Relaxed structures: IrPd3Ni4Si8

One point defect at a time was put into IrPd3Ni4Si8: Ni vacancy (site 2 of 3); H interstitial; C interstitial. The perfect cell has 32 atoms. Its lattice was held, and the atoms relaxed.

IrPd3Ni4Si8 (Cm), relaxed in r2SCAN+rVV10:
{"group": "Cm", "cell": {"a": 11.756, "b": 6.77, "c": 5.32, "beta": 90.31}, "sites": [["Ir", "2a", 0.0258, 0, 0.9965], ["Ni", "2a", 0.4691, 0.5, 0.4918], ["Ni", "2a", 0.4716, 0, 0.4932], ["Ni", "4b", 0.2798, 0.2467, 0.506], ["Pd", "2a", 0.0283, 0.5, 0.9975], ["Pd", "4b", 0.223, 0.2534, 0.0033], ["Si", "2a", 0.1624, 0, 0.3322], ["Si", "2a", 0.1652, 0.5, 0.3453], ["Si", "2a", 0.3375, 0, 0.8003], ["Si", "2a", 0.3386, 0.5, 0.8011], ["Si", "4b", 0.0843, 0.2452, 0.6656], ["Si", "4b", 0.4137, 0.251, 0.1961]]}

A neutral Ni vacancy (site 2 of 3) in IrPd3Ni4Si8 (Cm), 32-atom cell, relaxed in r2SCAN:
31
Lattice="0 6.7873 0 5.8802 -3.3937 -5.3143 -5.9074 3.3937 -5.3439" pbc="T T T"
Si 0.982 1.713 -8.868
Si 0.982 5.075 -8.868
Ni -2.656 1.637 -8.036
Ni -2.656 5.15 -8.036
Ni -0.319 6.787 -7.971
Si 1.788 3.394 -7.192
Si 1.974 0 -7.096
Si -1.017 1.684 -6.434
Si -1.017 5.103 -6.434
Pd -3.278 5.099 -5.355
Pd -3.278 8.476 -5.355
Ir 0.303 0 -5.327
Pd 2.625 1.693 -5.338
Ir -5.596 3.394 -5.334
Pd 0.26 3.394 -5.348
Pd 2.625 5.095 -5.338
Pd -5.622 6.787 -5.29
Si 3.997 3.394 -4.282
Si -1.883 6.787 -4.322
Si -1.966 3.394 -4.218
Si 4.019 0 -4.047
Si 0.982 1.675 -3.556
Si 0.982 5.113 -3.556
Ni -2.574 1.649 -2.704
Ni -2.574 5.139 -2.704
Ni -0.347 3.394 -2.627
Ni -0.343 6.787 -2.634
Si 1.944 0 -1.785
Si 1.873 3.394 -1.813
Si -1.021 1.68 -1.041
Si -1.021 5.108 -1.041

A neutral Ni vacancy (site 2 of 3) in IrPd3Ni4Si8 (Cm), 32-atom cell, relaxed in PBEsol:
31
Lattice="0 6.7739 0 5.8394 -3.3869 -5.2975 -5.8717 3.3869 -5.3328" pbc="T T T"
Si 0.944 1.724 -8.843
Si 0.944 5.05 -8.843
Ni -2.634 1.627 -8.021
Ni -2.634 5.147 -8.021
Ni -0.335 6.774 -7.946
Si 1.971 0 -7.083
Si 1.803 3.387 -7.148
Si -1.005 1.692 -6.423
Si -1.005 5.082 -6.423
Ir 0.308 0 -5.31
Pd 2.6 1.683 -5.328
Ir -5.551 3.387 -5.314
Pd 0.271 3.387 -5.316
Pd -3.269 5.092 -5.35
Pd 2.6 5.091 -5.328
Pd -5.575 6.774 -5.274
Pd -3.269 8.456 -5.35
Si 3.96 3.387 -4.277
Si -1.88 6.774 -4.316
Si -1.966 3.387 -4.216
Si 3.998 0 -4.026
Si 0.959 1.673 -3.55
Si 0.959 5.101 -3.55
Ni -2.555 1.642 -2.705
Ni -2.555 5.132 -2.705
Ni -0.36 3.387 -2.613
Ni -0.352 6.774 -2.62
Si 1.948 0 -1.777
Si 1.869 3.387 -1.799
Si -1.009 1.678 -1.04
Si -1.009 5.096 -1.04

A neutral Ni vacancy (site 2 of 3) in IrPd3Ni4Si8 (Cm), 32-atom cell, relaxed in r2SCAN+rVV10:
31
Lattice="0 6.7697 0 5.8634 -3.3849 -5.3041 -5.8922 3.3849 -5.3354" pbc="T T T"
Si 0.973 1.712 -8.849
Si 0.973 5.058 -8.849
Ni -2.648 1.629 -8.023
Ni -2.648 5.141 -8.023
Ni -0.323 6.77 -7.956
Si 1.789 3.385 -7.175
Si 1.969 0 -7.087
Si -1.015 1.684 -6.425
Si -1.015 5.086 -6.425
Ir 0.302 0 -5.318
Pd 2.616 1.685 -5.329
Ir -5.58 3.385 -5.324
Pd 0.264 3.385 -5.334
Pd -3.272 5.086 -5.348
Pd 2.616 5.085 -5.329
Pd -5.604 6.77 -5.28
Pd -3.272 8.453 -5.348
Si 3.983 3.385 -4.278
Si -1.88 6.77 -4.316
Si -1.962 3.385 -4.215
Si 4.012 0 -4.031
Si 0.976 1.67 -3.549
Si 0.976 5.099 -3.549
Ni -2.565 1.644 -2.702
Ni -2.565 5.125 -2.702
Ni -0.352 3.385 -2.621
Ni -0.346 6.77 -2.628
Si 1.941 0 -1.783
Si 1.867 3.385 -1.81
Si -1.018 1.676 -1.04
Si -1.018 5.093 -1.04

A neutral H interstitial in IrPd3Ni4Si8 (Cm), 32-atom cell, relaxed in r2SCAN:
33
Lattice="0 6.7873 0 5.8802 -3.3937 -5.3143 -5.9074 3.3937 -5.3439" pbc="T T T"
Si 1.103 1.624 -8.899
Si 1.014 5.096 -8.875
H -0.896 1.718 -8.085
Ni -2.564 1.695 -8.013
Ni -0.296 3.359 -7.977
Ni -2.571 5.035 -8.046
Ni -0.335 6.771 -7.963
Si 1.983 3.36 -7.171
Si 1.94 -0.032 -7.095
Si -0.982 5.072 -6.407
Si -1.023 1.662 -6.221
Pd 2.649 1.692 -5.352
Pd -3.213 5.078 -5.382
Ir 0.332 -0.042 -5.316
Ir -5.557 3.368 -5.325
Pd 0.364 3.381 -5.33
Pd 2.67 5.037 -5.33
Pd -5.528 6.74 -5.33
Pd -3.245 8.423 -5.349
Si 4.007 -0.003 -4.289
Si 4.024 3.337 -4.286
Si -1.882 3.369 -4.253
Si -1.876 6.738 -4.249
Si 1.032 1.631 -3.549
Si 1.033 5.091 -3.541
Ni -2.568 1.69 -2.701
Ni -2.54 5.03 -2.702
Ni -0.286 3.36 -2.63
Ni -0.318 6.753 -2.623
Si 1.947 -0.026 -1.772
Si 1.984 3.357 -1.842
Si -0.976 1.655 -1.057
Si -0.961 5.063 -1.049

A neutral H interstitial in IrPd3Ni4Si8 (Cm), 32-atom cell, relaxed in PBEsol:
33
Lattice="0 6.7739 0 5.8394 -3.3869 -5.2975 -5.8717 3.3869 -5.3328" pbc="T T T"
Si 1.093 1.624 -8.87
Si 0.99 5.082 -8.849
H -0.894 1.704 -8.166
Ni -2.549 1.69 -7.996
Ni -2.553 5.026 -8.031
Ni -0.309 3.341 -7.942
Ni -0.344 6.771 -7.929
Si 1.948 -0.034 -7.069
Si -3.925 3.362 -7.095
Si 1.982 3.355 -7.138
Si -0.971 5.06 -6.391
Si -1.009 1.661 -6.221
Pd -3.202 5.071 -5.378
Ir 0.34 -0.044 -5.293
Pd 2.621 1.69 -5.34
Ir -5.512 3.362 -5.302
Pd 0.368 3.377 -5.303
Pd 2.641 5.026 -5.319
Pd -5.487 6.726 -5.302
Pd -3.236 8.406 -5.342
Si 3.967 -0.005 -4.271
Si 3.987 3.331 -4.266
Si -1.882 3.361 -4.248
Si -1.872 6.728 -4.243
Si 1.006 1.632 -3.542
Si 1.007 5.078 -3.531
Ni -2.54 1.685 -2.7
Ni -2.512 5.022 -2.699
Ni -0.3 3.352 -2.613
Ni -0.33 6.742 -2.605
Si 1.977 3.35 -1.826
Si -0.964 1.654 -1.048
Si -0.947 5.051 -1.041

A neutral H interstitial in IrPd3Ni4Si8 (Cm), 32-atom cell, relaxed in r2SCAN+rVV10:
33
Lattice="0 6.7697 0 5.8634 -3.3849 -5.3041 -5.8922 3.3849 -5.3354" pbc="T T T"
Si 1.098 1.62 -8.881
Si 1.009 5.082 -8.856
H -0.891 1.711 -8.085
Ni -2.556 1.69 -8.001
Ni -0.3 3.349 -7.96
Ni -2.563 5.022 -8.034
Ni -0.338 6.754 -7.946
Si 1.98 3.352 -7.158
Si 1.938 -0.032 -7.083
Si -0.98 5.058 -6.394
Si -1.02 1.658 -6.214
Pd -3.208 5.067 -5.375
Ir 0.333 -0.042 -5.305
Pd 2.638 1.689 -5.344
Ir -5.54 3.359 -5.314
Pd 0.365 3.373 -5.318
Pd 2.659 5.023 -5.321
Pd -5.512 6.723 -5.318
Pd -3.24 8.401 -5.342
Si 3.993 -0.003 -4.28
Si 4.011 3.328 -4.277
Si -1.878 3.36 -4.25
Si -1.872 6.721 -4.243
Si 1.027 1.628 -3.541
Si 1.027 5.077 -3.532
Ni -2.557 1.686 -2.698
Ni -2.53 5.017 -2.699
Ni -0.29 3.35 -2.624
Ni -0.322 6.737 -2.616
Si 1.944 -0.026 -1.769
Si 1.979 3.348 -1.839
Si -0.973 1.652 -1.053
Si -0.958 5.048 -1.047

A neutral C interstitial in IrPd3Ni4Si8 (Cm), 32-atom cell, relaxed in r2SCAN:
33
Lattice="0 6.7873 0 5.8802 -3.3937 -5.3143 -5.9074 3.3937 -5.3439" pbc="T T T"
Si 0.894 1.614 -8.916
Si 0.894 5.174 -8.916
Ni -2.653 1.707 -8.074
Ni -2.653 5.08 -8.074
Ni -0.321 3.394 -8
Ni -0.527 6.787 -7.973
Si 1.972 3.394 -7.161
Si 1.696 0 -7.094
Si -1.078 1.718 -6.418
Si -1.078 5.069 -6.418
Ir -5.68 3.394 -5.353
Pd 0.306 3.394 -5.368
Pd -3.338 5.04 -5.426
Pd -3.338 8.534 -5.426
Ir 0.194 0 -5.304
Pd 2.569 1.679 -5.344
Pd 2.569 5.108 -5.344
Pd -5.574 6.787 -5.331
Si -2.02 6.787 -4.552
Si 3.953 0 -4.257
Si -1.906 3.394 -4.33
Si 3.911 3.394 -4.334
Si 0.952 1.668 -3.556
Si 0.952 5.119 -3.556
C -2.277 6.787 -2.781
Ni -2.744 1.962 -2.712
Ni -2.744 4.826 -2.712
Ni -0.345 3.394 -2.64
Ni -0.335 6.787 -2.611
Si 1.907 3.394 -1.868
Si 1.858 0 -1.835
Si -1.073 1.726 -1.091
Si -1.073 5.062 -1.091

A neutral C interstitial in IrPd3Ni4Si8 (Cm), 32-atom cell, relaxed in PBEsol:
33
Lattice="0 6.7739 0 5.8394 -3.3869 -5.2975 -5.8717 3.3869 -5.3328" pbc="T T T"
Si 0.872 1.614 -8.896
Si 0.872 5.16 -8.896
Ni -2.629 1.704 -8.06
Ni -2.629 5.07 -8.06
Ni -0.336 3.387 -7.969
Ni -0.534 6.774 -7.946
Si 1.698 0 -7.076
Si 1.94 3.387 -7.125
Si -1.066 1.716 -6.403
Si -1.066 5.058 -6.403
Pd -3.328 5.031 -5.419
Pd -3.328 8.516 -5.419
Ir 0.201 0 -5.283
Pd 2.54 1.67 -5.338
Ir -5.636 3.387 -5.341
Pd 0.311 3.387 -5.337
Pd 2.54 5.103 -5.338
Pd -5.532 6.774 -5.311
Si -2.015 6.774 -4.535
Si -1.904 3.387 -4.326
Si 3.873 3.387 -4.323
Si 3.918 0 -4.249
Si 0.937 1.67 -3.548
Si 0.937 5.104 -3.548
C -2.266 6.774 -2.753
Ni -2.718 1.943 -2.722
Ni -2.718 4.831 -2.722
Ni -0.352 3.387 -2.63
Ni -0.338 6.774 -2.603
Si 1.91 3.387 -1.852
Si 1.865 0 -1.829
Si -1.063 1.722 -1.092
Si -1.063 5.052 -1.092

A neutral C interstitial in IrPd3Ni4Si8 (Cm), 32-atom cell, relaxed in r2SCAN+rVV10:
33
Lattice="0 6.7697 0 5.8634 -3.3849 -5.3041 -5.8922 3.3849 -5.3354" pbc="T T T"
Si 0.887 1.611 -8.9
Si 0.887 5.159 -8.9
Ni -2.643 1.703 -8.061
Ni -2.643 5.067 -8.061
Ni -0.327 3.385 -7.984
Ni -0.53 6.77 -7.958
Si 1.69 0 -7.083
Si 1.962 3.385 -7.149
Si -1.075 1.715 -6.405
Si -1.075 5.055 -6.405
Pd 0.309 3.385 -5.355
Pd -3.333 5.027 -5.417
Pd -3.333 8.513 -5.417
Ir 0.195 0 -5.291
Pd 2.559 1.674 -5.336
Ir -5.663 3.385 -5.345
Pd 2.559 5.096 -5.336
Pd -5.558 6.77 -5.321
Si -2.016 6.77 -4.545
Si 3.941 0 -4.251
Si -1.901 3.385 -4.326
Si 3.898 3.385 -4.327
Si 0.949 1.666 -3.548
Si 0.949 5.104 -3.548
C -2.27 6.77 -2.773
Ni -2.735 1.958 -2.712
Ni -2.735 4.812 -2.712
Ni -0.347 3.385 -2.635
Ni -0.332 6.77 -2.605
Si 1.905 3.385 -1.864
Si 1.858 0 -1.833
Si -1.07 1.721 -1.091
Si -1.07 5.048 -1.091
